Relaxed structures from a DFT study of interstitial Pd in Ge (Fd-3m)

They can include metastable forms and reference structures, such as a clean host or a free molecule. Learned potentials proposed many of the starting structures, and made any amorphous part.

A periodic cell (Ge54Pd, charge +3, net moment 1 μB), relaxed in HSE06:
55
Lattice="8.5147 -8.5147 0 8.5147 0 8.5147 0 -8.5147 8.5147" pbc="T T T"
Ge 7.814 -6.39 2.126
Ge 4.965 -3.546 2.119
Ge 2.058 -0.768 2.119
Ge 6.392 -7.788 3.537
Ge 3.567 -4.962 3.536
Ge 9.19 -10.677 3.558
Ge 2.141 -3.556 4.947
Ge 4.985 -0.836 4.937
Ge 7.803 -9.213 4.951
Ge 4.976 -6.381 4.952
Ge 10.531 -6.343 4.977
Ge 7.817 -3.543 4.974
Ge 9.255 -13.464 6.378
Ge 12.053 -10.671 6.374
Ge 6.403 -10.609 6.38
Ge 3.563 -7.788 6.372
Ge 9.198 -7.811 6.379
Ge 6.388 -4.964 6.356
Ge 7.858 -12.011 7.771
Ge 4.973 -9.205 7.789
Ge 10.685 -9.187 7.769
Ge 2.148 -6.381 7.787
Ge 7.797 -6.376 7.781
Ge 4.978 -3.558 7.779
Ge 13.477 -6.338 7.931
Ge 10.568 -3.516 7.894
Ge 7.821 -0.766 7.881
Ge 9.239 -16.287 9.203
Ge 12.067 -13.467 9.188
Ge 6.471 -13.412 9.201
Ge 14.864 -10.674 9.237
Ge 3.58 -10.622 9.211
Ge 9.27 -10.602 9.19
Ge 6.401 -7.8 9.187
Ge 12.06 -7.805 9.241
Ge 9.188 -5 9.243
Ge 10.697 -12.017 10.609
Ge 7.859 -9.172 10.603
Ge 4.988 -6.369 10.586
Ge 13.499 -9.211 10.65
Ge 10.659 -6.369 10.65
Ge 7.773 -3.576 10.662
Ge 12.072 -16.343 11.899
Ge 9.239 -13.414 11.976
Ge 6.474 -10.642 11.965
Ge 14.865 -13.511 12.085
Ge 12.072 -10.607 12.055
Ge 9.261 -7.794 12.052
Ge 13.51 -12.001 13.471
Ge 10.665 -9.204 13.484
Ge 7.869 -6.358 13.462
Pd 12.863 -15.53 14.12
Ge 15.066 -16.354 14.867
Ge 12.047 -13.313 14.907
Ge 9.235 -10.628 14.866

A periodic cell (Ge54Pd, charge +2), relaxed in DD-RSH-CAM:
55
Lattice="8.5147 -8.5147 0 8.5147 0 8.5147 0 -8.5147 8.5147" pbc="T T T"
Ge 7.792 -6.383 2.132
Ge 4.962 -3.554 2.125
Ge 2.129 -0.725 2.134
Ge 9.237 -10.649 3.548
Ge 6.385 -7.792 3.545
Ge 3.552 -4.963 3.553
Ge 7.85 -9.181 4.944
Ge 10.699 -6.329 4.92
Ge 4.959 -6.389 4.97
Ge 2.128 -3.558 4.972
Ge 7.78 -3.551 4.955
Ge 4.962 -0.736 4.956
Ge 9.276 -7.753 6.337
Ge 9.232 -13.479 6.397
Ge 6.446 -10.585 6.363
Ge 12.059 -10.646 6.37
Ge 3.553 -7.797 6.397
Ge 6.383 -4.969 6.367
Ge 7.796 -12.067 7.797
Ge 4.96 -9.235 7.797
Ge 10.688 -9.17 7.77
Ge 2.069 -6.445 7.831
Ge 13.485 -6.388 7.825
Ge 7.858 -6.342 7.769
Ge 4.957 -3.56 7.784
Ge 10.645 -3.549 7.827
Ge 7.753 -0.765 7.858
Ge 12.033 -13.511 9.116
Ge 9.212 -10.575 9.113
Ge 6.453 -7.818 9.112
Ge 9.179 -16.365 9.25
Ge 6.386 -13.474 9.221
Ge 3.555 -10.643 9.223
Ge 12.067 -7.781 9.239
Ge 9.248 -4.966 9.239
Ge 14.845 -10.703 9.274
Ge 10.509 -11.98 10.642
Ge 7.808 -9.219 10.645
Ge 5.042 -6.519 10.639
Ge 13.475 -9.2 10.658
Ge 10.644 -6.388 10.671
Ge 7.831 -3.56 10.659
Pd 12.769 -12.772 11.358
Ge 9.197 -13.471 12.049
Ge 6.383 -10.645 12.038
Ge 12.069 -16.347 12.051
Ge 15.032 -13.567 12.065
Ge 11.984 -10.513 12.069
Ge 9.219 -7.814 12.064
Ge 13.513 -12.039 13.596
Ge 10.575 -9.215 13.597
Ge 7.816 -6.456 13.595
Ge 14.856 -16.377 14.939
Ge 12.072 -13.473 14.926
Ge 9.17 -10.69 14.94

A periodic cell (Ge54Pd, charge +1, net moment 1 μB), relaxed in DD-RSH-CAM:
55
Lattice="8.5147 -8.5147 0 8.5147 0 8.5147 0 -8.5147 8.5147" pbc="T T T"
Ge 7.793 -6.384 2.129
Ge 4.963 -3.552 2.123
Ge 2.129 -0.724 2.132
Ge 6.384 -7.794 3.547
Ge 9.236 -10.648 3.551
Ge 3.55 -4.966 3.556
Ge 7.851 -9.179 4.944
Ge 10.709 -6.318 4.905
Ge 4.958 -6.392 4.97
Ge 2.124 -3.56 4.971
Ge 7.784 -3.555 4.951
Ge 4.959 -0.73 4.953
Ge 9.286 -7.742 6.331
Ge 9.218 -13.487 6.393
Ge 6.457 -10.571 6.395
Ge 12.063 -10.649 6.375
Ge 3.545 -7.813 6.391
Ge 6.38 -4.964 6.374
Ge 7.81 -12.06 7.801
Ge 4.968 -9.219 7.803
Ge 10.685 -9.169 7.761
Ge 2.057 -6.46 7.799
Ge 13.48 -6.383 7.819
Ge 7.86 -6.344 7.761
Ge 4.943 -3.571 7.789
Ge 10.648 -3.553 7.82
Ge 7.743 -0.776 7.863
Ge 12.006 -13.536 9.116
Ge 9.22 -10.567 9.135
Ge 6.46 -7.805 9.136
Ge 9.178 -16.368 9.249
Ge 6.39 -13.473 9.223
Ge 3.555 -10.64 9.224
Ge 12.07 -7.787 9.241
Ge 9.244 -4.962 9.243
Ge 14.834 -10.713 9.289
Ge 10.529 -11.999 10.6
Ge 7.809 -9.217 10.638
Ge 5.028 -6.499 10.605
Ge 13.464 -9.208 10.666
Ge 10.643 -6.39 10.663
Ge 7.823 -3.57 10.67
Pd 12.77 -12.775 11.357
Ge 12.079 -16.339 12.043
Ge 9.205 -13.462 12.039
Ge 6.386 -10.642 12.045
Ge 15.014 -13.548 12.108
Ge 12.001 -10.534 12.103
Ge 9.22 -7.814 12.071
Ge 13.538 -12.011 13.594
Ge 10.569 -9.227 13.572
Ge 7.808 -6.465 13.573
Ge 14.859 -16.378 14.948
Ge 12.085 -13.461 14.92
Ge 9.169 -10.688 14.947

A periodic cell (Ge54Pd), relaxed in DD-RSH-CAM:
55
Lattice="8.5147 -8.5147 0 8.5147 0 8.5147 0 -8.5147 8.5147" pbc="T T T"
Ge 7.813 -6.42 2.129
Ge 4.979 -3.572 2.143
Ge 2.099 -0.816 2.055
Ge 9.236 -10.683 3.563
Ge 6.395 -7.832 3.56
Ge 3.552 -4.986 3.567
Ge 10.607 -6.455 4.945
Ge 7.813 -9.256 4.966
Ge 4.972 -6.41 4.97
Ge 2.138 -3.569 4.988
Ge 7.803 -3.585 4.967
Ge 4.946 -0.804 4.999
Ge 9.241 -13.47 6.441
Ge 6.395 -10.655 6.41
Ge 12.042 -10.673 6.442
Ge 3.554 -7.82 6.406
Ge 9.213 -7.838 6.411
Ge 6.385 -4.993 6.405
Ge 10.711 -3.641 7.746
Ge 7.805 -12.065 7.837
Ge 4.976 -9.239 7.809
Ge 10.632 -9.24 7.836
Ge 2.138 -6.4 7.82
Ge 7.796 -6.421 7.811
Ge 13.531 -6.445 7.846
Ge 4.963 -3.58 7.82
Ge 7.882 -0.811 7.82
Ge 9.232 -16.349 9.224
Ge 3.571 -10.713 9.193
Ge 14.906 -10.671 9.228
Ge 6.372 -7.817 9.241
Ge 9.267 -5.01 9.195
Ge 6.395 -13.501 9.255
Ge 12.035 -13.471 9.252
Ge 9.203 -10.635 9.274
Ge 12.069 -7.827 9.252
Ge 13.494 -9.249 10.646
Ge 4.934 -6.396 10.595
Ge 7.878 -3.548 10.575
Ge 10.625 -12.063 10.673
Ge 7.782 -9.218 10.684
Ge 10.652 -6.411 10.654
Ge 11.935 -16.44 12.021
Ge 14.978 -13.386 12.018
Ge 9.216 -13.513 12.076
Ge 6.382 -10.674 12.092
Ge 12.069 -10.651 12.08
Ge 9.236 -7.81 12.09
Pd 13.922 -15.383 13.028
Ge 13.518 -12.051 13.467
Ge 10.655 -9.235 13.485
Ge 7.881 -6.364 13.504
Ge 12.137 -13.585 14.846
Ge 9.278 -10.718 14.883
Ge 14.987 -16.398 15.025

A periodic cell (Ge54Pd, charge +4), relaxed in DD-RSH-CAM:
55
Lattice="8.5147 -8.5147 0 8.5147 0 8.5147 0 -8.5147 8.5147" pbc="T T T"
Ge 7.821 -6.401 2.141
Ge 4.96 -3.549 2.125
Ge 2.037 -0.778 2.106
Ge 6.387 -7.788 3.539
Ge 3.568 -4.968 3.536
Ge 9.185 -10.68 3.558
Ge 7.804 -9.215 4.949
Ge 2.144 -3.562 4.943
Ge 4.938 -0.845 4.911
Ge 4.977 -6.384 4.958
Ge 10.53 -6.371 4.979
Ge 7.816 -3.551 4.983
Ge 9.256 -13.461 6.38
Ge 12.038 -10.675 6.376
Ge 6.401 -10.602 6.383
Ge 3.561 -7.786 6.367
Ge 9.196 -7.824 6.385
Ge 6.383 -4.966 6.356
Ge 7.862 -12.007 7.771
Ge 4.973 -9.199 7.789
Ge 10.682 -9.196 7.78
Ge 2.154 -6.381 7.786
Ge 7.802 -6.375 7.779
Ge 4.981 -3.557 7.778
Ge 13.46 -6.328 7.949
Ge 10.553 -3.519 7.878
Ge 7.808 -0.767 7.862
Ge 9.234 -16.277 9.189
Ge 12.067 -13.464 9.182
Ge 6.495 -13.405 9.214
Ge 14.858 -10.665 9.23
Ge 3.587 -10.621 9.204
Ge 9.265 -10.607 9.203
Ge 6.4 -7.796 9.182
Ge 12.054 -7.814 9.248
Ge 9.19 -5.004 9.241
Ge 10.702 -12.026 10.617
Ge 7.856 -9.167 10.606
Ge 4.996 -6.362 10.58
Ge 7.777 -3.571 10.65
Ge 13.501 -9.213 10.657
Ge 10.661 -6.372 10.653
Ge 12.083 -16.344 11.883
Ge 9.25 -13.412 11.995
Ge 6.49 -10.637 11.982
Ge 14.867 -13.5 12.072
Ge 12.07 -10.611 12.056
Ge 9.257 -7.793 12.054
Ge 13.525 -11.997 13.47
Ge 10.669 -9.203 13.482
Ge 7.873 -6.338 13.453
Pd 12.858 -15.544 14.131
Ge 15.073 -16.322 14.861
Ge 12.088 -13.309 14.926
Ge 9.237 -10.62 14.857

A periodic cell (Ge54Pd, charge +3, net moment 1 μB), relaxed in DD-RSH-CAM:
55
Lattice="8.5147 -8.5147 0 8.5147 0 8.5147 0 -8.5147 8.5147" pbc="T T T"
Ge 7.818 -6.386 2.128
Ge 4.973 -3.543 2.119
Ge 2.053 -0.769 2.115
Ge 6.395 -7.788 3.533
Ge 3.571 -4.96 3.531
Ge 9.187 -10.681 3.555
Ge 2.145 -3.554 4.949
Ge 4.984 -0.826 4.926
Ge 7.807 -9.211 4.953
Ge 4.978 -6.382 4.952
Ge 10.544 -6.342 4.975
Ge 7.821 -3.542 4.969
Ge 9.254 -13.463 6.375
Ge 12.059 -10.664 6.368
Ge 6.402 -10.608 6.378
Ge 3.562 -7.786 6.371
Ge 9.206 -7.806 6.374
Ge 6.391 -4.962 6.351
Ge 7.858 -12.009 7.774
Ge 4.97 -9.207 7.791
Ge 10.691 -9.182 7.769
Ge 2.145 -6.381 7.791
Ge 7.797 -6.379 7.779
Ge 4.975 -3.56 7.776
Ge 13.487 -6.329 7.919
Ge 10.565 -3.516 7.897
Ge 7.813 -0.765 7.882
Ge 9.234 -16.291 9.201
Ge 12.066 -13.466 9.188
Ge 6.472 -13.415 9.202
Ge 14.861 -10.68 9.237
Ge 3.577 -10.625 9.212
Ge 9.274 -10.597 9.188
Ge 6.399 -7.798 9.186
Ge 12.071 -7.797 9.232
Ge 9.184 -5.004 9.245
Ge 10.697 -12.014 10.612
Ge 7.86 -9.17 10.605
Ge 13.498 -9.21 10.649
Ge 4.977 -6.378 10.59
Ge 10.662 -6.373 10.65
Ge 7.764 -3.585 10.669
Ge 12.06 -16.353 11.905
Ge 9.246 -13.418 11.98
Ge 6.474 -10.64 11.968
Ge 14.853 -13.522 12.089
Ge 12.074 -10.605 12.056
Ge 9.262 -7.79 12.054
Ge 13.505 -12.005 13.478
Ge 10.662 -9.207 13.489
Ge 7.863 -6.361 13.469
Pd 12.875 -15.52 14.11
Ge 15.061 -16.358 14.87
Ge 12.045 -13.315 14.918
Ge 9.232 -10.628 14.872
